Relaxed structures: HfTiN

Films of HfTiN with (100) faces were cut to different thicknesses. Each has the bulk's composition, and bare surfaces. Indices refer to the conventional cell of the ordered crystal (Pmn21). On the tetragonal axes of the simpler crystal in which Ti and Hf aren't told apart, (100) is of the type {001}. The in-plane lattice was held at the bulk's, and all atoms relaxed.

The (100) surface of HfTiN (Pmn21), 4.7 Å film, relaxed in PBE (VASP):
9
Lattice="5.1987 0 0 0 5.1215 0 0 0 16.1504" pbc="T T F"
N 1.189 2.598 6.526
Hf 2.795 3.878 6.575
Ti 5.011 1.25 6.715
Hf 2.304 1.404 8.075
Ti 0.328 3.681 8.075
N 3.97 5.07 8.075
Ti 5.011 1.25 9.435
N 1.189 2.598 9.624
Hf 2.795 3.878 9.575

The (100) surface of HfTiN (Pmn21), 6.3 Å film, relaxed in PBE (VASP):
12
Lattice="5.1987 0 0 0 5.1215 0 0 0 17.7256" pbc="T T F"
N 1.099 2.655 6.566
Hf 2.736 3.878 6.553
Ti 5.018 1.242 6.695
N 3.961 5.07 7.93
Hf 2.295 1.407 8.071
Ti 0.311 3.673 8.195
Ti 4.888 1.112 9.531
Hf 2.903 3.968 9.654
N 1.238 2.509 9.796
Ti 0.181 3.803 11.03
N 4.099 0.094 11.16
Hf 2.463 1.317 11.172

The (100) surface of HfTiN (Pmn21), 7.9 Å film, relaxed in PBE (VASP):
15
Lattice="5.1987 0 0 0 5.1215 0 0 0 19.3008" pbc="T T F"
Hf 2.786 3.88 6.539
N 1.124 2.659 6.566
Ti 5.005 1.244 6.712
N 3.989 5.078 7.959
Hf 2.293 1.393 8.057
Ti 0.354 3.696 8.157
Ti 4.895 1.121 9.65
N 1.248 2.545 9.65
Hf 2.944 3.965 9.65
Ti 0.354 3.696 11.144
Hf 2.293 1.393 11.244
N 3.989 5.078 11.342
Ti 5.005 1.244 12.589
N 1.124 2.659 12.734
Hf 2.786 3.88 12.762
